Relaxed structures: SiN2

Films of SiN2 with (001) faces were cut to different thicknesses. Each has the bulk's composition, and bare surfaces. The in-plane lattice was held at the bulk's, and all atoms relaxed.

SiN2 (Pa-3), relaxed in rSCAN (VASP):
{"group": "Pa-3", "cell": {"a": 4.434}, "sites": [["N", "8c", 0.0957, 0.5957, 0.9043], ["Si", "4a", 0, 0, 0]]}

The (001) surface of SiN2 (Pa-3), 4.4 Å film, relaxed in HSE06 (VASP):
12
Lattice="4.4193 0 0 0 4.4193 0 0 0 16.0654" pbc="T T F"
N 3.943 1.712 6.51
N 2.686 3.922 6.51
Si 4.309 0.06 7.035
Si 2.32 2.27 7.035
N 1.77 0.437 7.196
N 0.44 2.647 7.196
N 3.979 0.437 8.869
N 2.65 2.647 8.869
Si 2.1 0.06 9.031
Si 0.11 2.27 9.031
N 1.733 1.712 9.556
N 0.476 3.922 9.556

The (001) surface of SiN2 (Pa-3), 4.4 Å film, relaxed in PBEsol (VASP):
12
Lattice="4.4427 0 0 0 4.4427 0 0 0 16.0654" pbc="T T F"
N 3.964 1.722 6.501
N 2.7 3.944 6.501
Si 4.332 0.06 7.026
Si 2.332 2.281 7.026
N 1.78 0.439 7.188
N 0.441 2.661 7.188
N 4.001 0.439 8.878
N 2.663 2.661 8.878
Si 2.111 0.06 9.04
Si 0.111 2.281 9.04
N 1.743 1.722 9.564
N 0.478 3.944 9.564

The (001) surface of SiN2 (Pa-3), 4.4 Å film, relaxed in r2SCAN (VASP):
12
Lattice="4.4408 0 0 0 4.4408 0 0 0 16.0654" pbc="T T F"
N 3.957 1.715 6.499
N 2.704 3.936 6.499
Si 4.33 0.062 7.026
Si 2.331 2.282 7.026
N 1.774 0.443 7.197
N 0.446 2.664 7.197
N 3.995 0.443 8.868
N 2.666 2.664 8.868
Si 2.109 0.062 9.039
Si 0.111 2.282 9.039
N 1.737 1.715 9.566
N 0.484 3.936 9.566

The (001) surface of SiN2 (Pa-3), 4.4 Å film, relaxed in WC (GPAW):
12
Lattice="4.4507 0 0 0 4.4507 0 0 0 16.0654" pbc="T T F"
N 3.973 1.727 6.497
N 2.703 3.953 6.497
Si 4.34 0.06 7.022
Si 2.336 2.285 7.022
N 1.784 0.438 7.186
N 0.441 2.663 7.186
N 4.01 0.438 8.879
N 2.666 2.663 8.879
Si 2.114 0.06 9.043
Si 0.111 2.285 9.043
N 1.748 1.727 9.568
N 0.477 3.953 9.568

The (001) surface of SiN2 (Pa-3), 6.7 Å film, relaxed in HSE06 (VASP):
18
Lattice="4.4193 0 0 0 4.4193 0 0 0 18.2868" pbc="T T F"
N 3.951 1.702 6.495
N 2.678 3.912 6.495
Si 4.326 0.033 6.981
Si 2.302 2.243 6.981
N 1.776 0.418 7.214
N 0.434 2.627 7.214
N 3.998 0.422 8.738
N 2.631 2.632 8.738
Si 2.21 0 9.143
Si 0 2.21 9.143
N 1.788 1.787 9.548
N 0.421 3.997 9.548
N 3.985 1.792 11.072
N 2.644 4.002 11.072
Si 2.117 2.176 11.305
Si 0.093 4.386 11.305
N 1.742 0.508 11.792
N 0.468 2.717 11.792

The (001) surface of SiN2 (Pa-3), 6.7 Å film, relaxed in PBEsol (VASP):
18
Lattice="4.4427 0 0 0 4.4427 0 0 0 18.2868" pbc="T T F"
N 3.973 1.712 6.481
N 2.691 3.933 6.481
Si 4.349 0.032 6.965
Si 2.315 2.253 6.965
N 1.786 0.418 7.197
N 0.436 2.639 7.197
N 4.021 0.424 8.732
N 2.643 2.646 8.732
Si 2.221 0 9.143
Si 0 2.221 9.143
N 1.799 1.797 9.554
N 0.422 4.018 9.554
N 4.007 1.803 11.09
N 2.657 4.025 11.09
Si 2.127 2.19 11.321
Si 0.094 4.411 11.321
N 1.752 0.51 11.806
N 0.47 2.731 11.806

The (001) surface of SiN2 (Pa-3), 6.7 Å film, relaxed in r2SCAN (VASP):
18
Lattice="4.4408 0 0 0 4.4408 0 0 0 18.2868" pbc="T T F"
N 3.965 1.706 6.477
N 2.696 3.926 6.477
Si 4.347 0.035 6.969
Si 2.314 2.256 6.969
N 1.78 0.425 7.206
N 0.44 2.645 7.206
N 4.014 0.428 8.731
N 2.647 2.649 8.731
Si 2.22 0 9.143
Si 0 2.22 9.143
N 1.793 1.792 9.555
N 0.427 4.013 9.555
N 4.001 1.796 11.081
N 2.66 4.016 11.081
Si 2.126 2.185 11.318
Si 0.094 4.405 11.318
N 1.745 0.515 11.81
N 0.476 2.735 11.81

The (001) surface of SiN2 (Pa-3), 6.7 Å film, relaxed in WC (GPAW):
18
Lattice="4.4507 0 0 0 4.4507 0 0 0 18.2868" pbc="T T F"
N 3.982 1.716 6.474
N 2.694 3.942 6.474
Si 4.357 0.032 6.96
Si 2.319 2.257 6.96
N 1.79 0.417 7.192
N 0.435 2.642 7.192
N 4.029 0.423 8.733
N 2.647 2.649 8.733
Si 2.225 0 9.143
Si 0 2.225 9.143
N 1.804 1.802 9.554
N 0.422 4.027 9.554
N 4.016 1.809 11.094
N 2.66 4.034 11.094
Si 2.132 2.194 11.327
Si 0.094 4.419 11.327
N 1.756 0.509 11.812
N 0.469 2.734 11.812

The (001) surface of SiN2 (Pa-3), 8.9 Å film, relaxed in HSE06 (VASP):
24
Lattice="4.4193 0 0 0 4.4193 0 0 0 20.5081" pbc="T T F"
N 3.951 1.708 6.504
N 2.678 3.918 6.504
Si 4.325 0.041 6.995
Si 2.304 2.251 6.995
N 1.774 0.425 7.22
N 0.436 2.635 7.22
N 3.999 0.429 8.748
N 2.63 2.639 8.748
Si 2.196 0.017 9.127
Si 0.014 2.227 9.127
N 1.792 1.798 9.577
N 0.417 4.008 9.577
N 4.002 1.798 10.931
N 2.627 4.008 10.931
Si 4.405 0.017 11.381
Si 2.224 2.227 11.381
N 1.789 0.429 11.76
N 0.42 2.639 11.76
N 3.984 0.425 13.288
N 2.645 2.635 13.288
Si 2.115 0.041 13.513
Si 0.094 2.251 13.513
N 1.741 1.708 14.004
N 0.468 3.918 14.004

The (001) surface of SiN2 (Pa-3), 8.9 Å film, relaxed in PBEsol (VASP):
24
Lattice="4.4427 0 0 0 4.4427 0 0 0 20.5081" pbc="T T F"
N 3.972 1.718 6.484
N 2.692 3.94 6.484
Si 4.348 0.04 6.974
Si 2.316 2.261 6.974
N 1.784 0.427 7.196
N 0.438 2.648 7.196
N 4.022 0.431 8.737
N 2.642 2.653 8.737
Si 2.208 0.018 9.121
Si 0.014 2.239 9.121
N 1.802 1.809 9.575
N 0.419 4.03 9.575
N 4.023 1.809 10.933
N 2.641 4.03 10.933
Si 4.429 0.018 11.387
Si 2.235 2.239 11.387
N 1.8 0.431 11.771
N 0.421 2.653 11.771
N 4.005 0.427 13.312
N 2.659 2.648 13.312
Si 2.126 0.04 13.535
Si 0.095 2.261 13.535
N 1.751 1.718 14.024
N 0.47 3.94 14.024

The (001) surface of SiN2 (Pa-3), 8.9 Å film, relaxed in r2SCAN (VASP):
24
Lattice="4.4408 0 0 0 4.4408 0 0 0 20.5081" pbc="T T F"
N 3.965 1.712 6.481
N 2.697 3.932 6.481
Si 4.346 0.042 6.976
Si 2.316 2.263 6.976
N 1.779 0.432 7.206
N 0.442 2.652 7.206
N 4.015 0.435 8.734
N 2.647 2.655 8.734
Si 2.207 0.017 9.123
Si 0.014 2.237 9.123
N 1.797 1.803 9.577
N 0.423 4.024 9.577
N 4.018 1.803 10.932
N 2.644 4.024 10.932
Si 4.427 0.017 11.385
Si 2.234 2.237 11.385
N 1.794 0.435 11.774
N 0.426 2.655 11.774
N 3.999 0.432 13.302
N 2.662 2.652 13.302
Si 2.125 0.042 13.532
Si 0.095 2.263 13.532
N 1.744 1.712 14.028
N 0.476 3.932 14.028

The (001) surface of SiN2 (Pa-3), 8.9 Å film, relaxed in WC (GPAW):
24
Lattice="4.4507 0 0 0 4.4507 0 0 0 20.5081" pbc="T T F"
N 3.981 1.723 6.476
N 2.695 3.949 6.476
Si 4.356 0.04 6.965
Si 2.32 2.265 6.965
N 1.788 0.426 7.19
N 0.437 2.651 7.19
N 4.03 0.431 8.735
N 2.646 2.656 8.735
Si 2.211 0.018 9.119
Si 0.014 2.243 9.119
N 1.807 1.813 9.573
N 0.419 4.039 9.573
N 4.032 1.813 10.936
N 2.644 4.039 10.936
Si 4.437 0.018 11.389
Si 2.239 2.243 11.389
N 1.805 0.431 11.773
N 0.421 2.656 11.773
N 4.014 0.426 13.319
N 2.662 2.651 13.319
Si 2.13 0.04 13.543
Si 0.095 2.265 13.543
N 1.756 1.723 14.032
N 0.47 3.949 14.032

The (001) surface of SiN2 (Pa-3), 11.1 Å film, relaxed in HSE06 (VASP):
30
Lattice="4.4193 0 0 0 4.4193 0 0 0 22.7295" pbc="T T F"
N 3.951 1.7 6.508
N 2.678 3.91 6.508
Si 4.325 0.033 6.998
Si 2.304 2.242 6.998
N 1.774 0.417 7.223
N 0.435 2.627 7.223
N 3.999 0.42 8.752
N 2.63 2.63 8.752
Si 2.198 0.008 9.135
Si 0.012 2.218 9.135
N 1.789 1.788 9.576
N 0.421 3.998 9.576
N 4.002 1.791 10.94
N 2.627 4.001 10.94
Si 0 0 11.365
Si 2.21 2.21 11.365
N 1.793 0.418 11.79
N 0.417 2.628 11.79
N 3.999 0.422 13.153
N 2.63 2.631 13.153
Si 4.407 2.202 13.594
Si 2.222 4.411 13.594
N 1.789 1.789 13.978
N 0.421 3.999 13.978
N 3.984 1.792 15.506
N 2.645 4.002 15.506
Si 2.116 2.177 15.731
Si 0.094 4.387 15.731
N 1.741 0.509 16.222
N 0.469 2.719 16.222

The (001) surface of SiN2 (Pa-3), 11.1 Å film, relaxed in PBEsol (VASP):
30
Lattice="4.4427 0 0 0 4.4427 0 0 0 22.7295" pbc="T T F"
N 3.972 1.709 6.484
N 2.692 3.93 6.484
Si 4.348 0.03 6.972
Si 2.316 2.251 6.972
N 1.784 0.417 7.196
N 0.437 2.638 7.196
N 4.021 0.422 8.737
N 2.643 2.643 8.737
Si 2.21 0.007 9.125
Si 0.012 2.229 9.125
N 1.799 1.797 9.569
N 0.423 4.018 9.569
N 4.024 1.801 10.937
N 2.64 4.022 10.937
Si 0 0 11.365
Si 2.221 2.221 11.365
N 1.802 0.42 11.792
N 0.419 2.642 11.792
N 4.02 0.424 13.16
N 2.644 2.646 13.16
Si 4.431 2.214 13.604
Si 2.233 4.435 13.604
N 1.8 1.8 13.993
N 0.422 4.021 13.993
N 4.006 1.804 15.533
N 2.658 4.026 15.533
Si 2.126 2.191 15.757
Si 0.095 4.413 15.757
N 1.751 0.512 16.245
N 0.47 2.734 16.245

The (001) surface of SiN2 (Pa-3), 11.1 Å film, relaxed in r2SCAN (VASP):
30
Lattice="4.4408 0 0 0 4.4408 0 0 0 22.7295" pbc="T T F"
N 3.965 1.703 6.479
N 2.697 3.924 6.479
Si 4.346 0.034 6.974
Si 2.315 2.254 6.974
N 1.779 0.423 7.204
N 0.441 2.644 7.204
N 4.014 0.426 8.733
N 2.647 2.646 8.733
Si 2.209 0.007 9.126
Si 0.012 2.228 9.126
N 1.794 1.793 9.571
N 0.426 4.013 9.571
N 4.018 1.796 10.934
N 2.643 4.017 10.934
Si 0 0 11.365
Si 2.22 2.22 11.365
N 1.798 0.424 11.795
N 0.423 2.645 11.795
N 4.015 0.428 13.159
N 2.647 2.648 13.159
Si 4.429 2.213 13.604
Si 2.232 4.434 13.604
N 1.794 1.794 13.996
N 0.426 4.015 13.996
N 3.999 1.797 15.525
N 2.662 4.017 15.525
Si 2.125 2.187 15.756
Si 0.095 4.407 15.756
N 1.744 0.517 16.251
N 0.476 2.738 16.251

The (001) surface of SiN2 (Pa-3), 11.1 Å film, relaxed in WC (GPAW):
30
Lattice="4.4507 0 0 0 4.4507 0 0 0 22.7295" pbc="T T F"
N 3.981 1.713 6.473
N 2.695 3.939 6.473
Si 4.356 0.03 6.962
Si 2.32 2.255 6.962
N 1.789 0.416 7.187
N 0.436 2.641 7.187
N 4.03 0.421 8.732
N 2.646 2.646 8.732
Si 2.213 0.007 9.12
Si 0.012 2.232 9.12
N 1.803 1.801 9.564
N 0.422 4.027 9.564
N 4.032 1.806 10.938
N 2.644 4.031 10.938
Si 0 0 11.365
Si 2.225 2.225 11.365
N 1.807 0.42 11.792
N 0.419 2.645 11.792
N 4.029 0.424 13.166
N 2.647 2.649 13.166
Si 4.439 2.218 13.61
Si 2.237 4.444 13.61
N 1.804 1.805 13.997
N 0.421 4.03 13.997
N 4.014 1.81 15.542
N 2.662 4.035 15.542
Si 2.131 2.195 15.768
Si 0.095 4.421 15.768
N 1.756 0.512 16.256
N 0.47 2.737 16.256

The (001) surface of SiN2 (Pa-3), 11.1 Å film, relaxed in rSCAN (VASP):
30
Lattice="4.434 0 0 0 4.434 0 0 0 22.7295" pbc="T T F"
N 3.959 1.701 6.491
N 2.692 3.918 6.491
Si 4.339 0.034 6.981
Si 2.312 2.251 6.981
N 1.777 0.422 7.212
N 0.44 2.639 7.212
N 4.009 0.425 8.738
N 2.642 2.642 8.738
Si 2.205 0.007 9.13
Si 0.012 2.224 9.13
N 1.792 1.79 9.574
N 0.425 4.007 9.574
N 4.012 1.794 10.935
N 2.639 4.011 10.935
Si 0 0 11.365
Si 2.217 2.217 11.365
N 1.795 0.423 11.794
N 0.422 2.64 11.794
N 4.009 0.427 13.156
N 2.642 2.644 13.156
Si 4.422 2.21 13.6
Si 2.229 4.427 13.6
N 1.792 1.792 13.991
N 0.425 4.009 13.991
N 3.994 1.795 15.518
N 2.657 4.012 15.518
Si 2.122 2.183 15.748
Si 0.095 4.4 15.748
N 1.742 0.516 16.239
N 0.475 2.733 16.239
